Relaxed structures: CrO2

The amount of S in CrO2 was varied, by putting it in place of one O atom (site 2 of 2) in cells of 24 and 12 atoms. In each cell the atoms and the lattice relaxed.

CrO2 (Pnma), spin-polarized, relaxed in r2SCAN (VASP):
{"group": "Pnma", "cell": {"a": 9.203, "b": 2.915, "c": 4.656}, "sites": [["Cr", "4c", 0.1385, 0.25, 0.9795], ["O", "4c", 0.037, 0.75, 0.8005], ["O", "4c", 0.2224, 0.75, 0.1899]]}

CrO2 (Pnma), spin-polarized, relaxed in PBEsol (VASP):
{"group": "Pnma", "cell": {"a": 9.068, "b": 2.879, "c": 4.699}, "sites": [["Cr", "4c", 0.1391, 0.25, 0.9583], ["O", "4c", 0.031, 0.75, 0.7982], ["O", "4c", 0.2284, 0.75, 0.1614]]}

S substituting for O (site 2 of 2) in CrO2 (Pnma), 6.25% S, spin-polarized, relaxed in r2SCAN (VASP):
24
Lattice="0.0171 2.9204 4.7146 0.0171 -2.9204 4.7146 9.3055 0 0.0325" pbc="T T T"
O 6.81 -0.752 1.589
Cr 3.319 -0.727 2.259
Cr 6.062 0.73 2.557
O 2.572 0.73 3.236
O 4.971 -0.673 3.257
O 0.337 -0.735 3.794
O 0.337 2.195 3.794
O 7.198 -2.19 3.937
O 7.242 0.73 3.962
Cr 1.271 -2.19 4.619
Cr 1.286 0.73 4.628
Cr 8.046 -0.734 4.89
Cr 8.046 2.195 4.89
S 4.48 -2.19 5.568
O 2.047 -0.715 5.616
O 2.047 2.175 5.616
O 8.987 -2.19 5.708
O 9.009 0.73 5.698
O 4.321 0.73 6.188
O 6.827 -0.709 6.304
Cr 3.336 -0.733 6.974
Cr 5.959 0.73 7.222
O 4.988 -0.787 7.972
O 2.6 0.73 7.98

S substituting for O (site 2 of 2) in CrO2 (Pnma), 6.25% S, spin-polarized, relaxed in PBEsol (VASP):
24
Lattice="0.0114 2.8878 4.7104 0.0114 -2.8878 4.7104 9.2167 0 0.0216" pbc="T T T"
O 6.756 -0.747 1.616
Cr 3.294 -0.706 2.215
Cr 5.991 0.722 2.571
O 2.531 0.722 3.196
O 4.911 -0.666 3.256
O 0.31 -0.726 3.788
O 0.31 2.169 3.788
O 7.11 -2.166 3.964
O 7.153 0.722 3.986
Cr 1.264 -2.166 4.569
Cr 1.268 0.722 4.589
Cr 7.959 -0.725 4.912
Cr 7.959 2.169 4.912
S 4.439 -2.166 5.565
O 2.033 -0.709 5.566
O 2.033 2.152 5.566
O 8.913 -2.166 5.692
O 8.931 0.722 5.688
O 4.281 0.722 6.185
O 6.767 -0.697 6.327
Cr 3.306 -0.738 6.926
Cr 5.903 0.722 7.245
O 2.543 0.722 7.93
O 4.923 -0.778 7.967

S substituting for O (site 2 of 2) in CrO2 (Pnma), 12.5% S, spin-polarized, relaxed in r2SCAN (VASP):
12
Lattice="0 2.8982 0 0.0076 0 4.8048 9.4587 0 0.0148" pbc="T T T"
Cr 8.166 2.174 0.207
S 4.554 0.725 0.851
O 9.132 0.725 1.007
O 2.008 2.174 0.965
O 7.012 2.174 1.685
Cr 3.271 2.174 2.342
Cr 6.161 0.725 2.589
O 5.021 2.174 3.196
O 2.597 0.725 3.326
O 0.313 2.174 3.911
O 7.31 0.725 4.087
Cr 1.252 0.725 4.75

S substituting for O (site 2 of 2) in CrO2 (Pnma), 12.5% S, spin-polarized, relaxed in PBEsol (VASP):
12
Lattice="0 2.8774 0 0.0061 0 4.7741 9.3347 0 0.012" pbc="T T T"
Cr 8.054 2.158 0.23
S 4.488 0.719 0.875
O 1.997 2.158 0.92
O 9.028 0.719 0.998
O 6.918 2.158 1.698
Cr 3.243 2.158 2.29
Cr 6.064 0.719 2.593
O 4.949 2.158 3.203
O 2.559 0.719 3.27
O 0.298 2.158 3.875
O 7.202 0.719 4.087
Cr 1.246 0.719 4.679
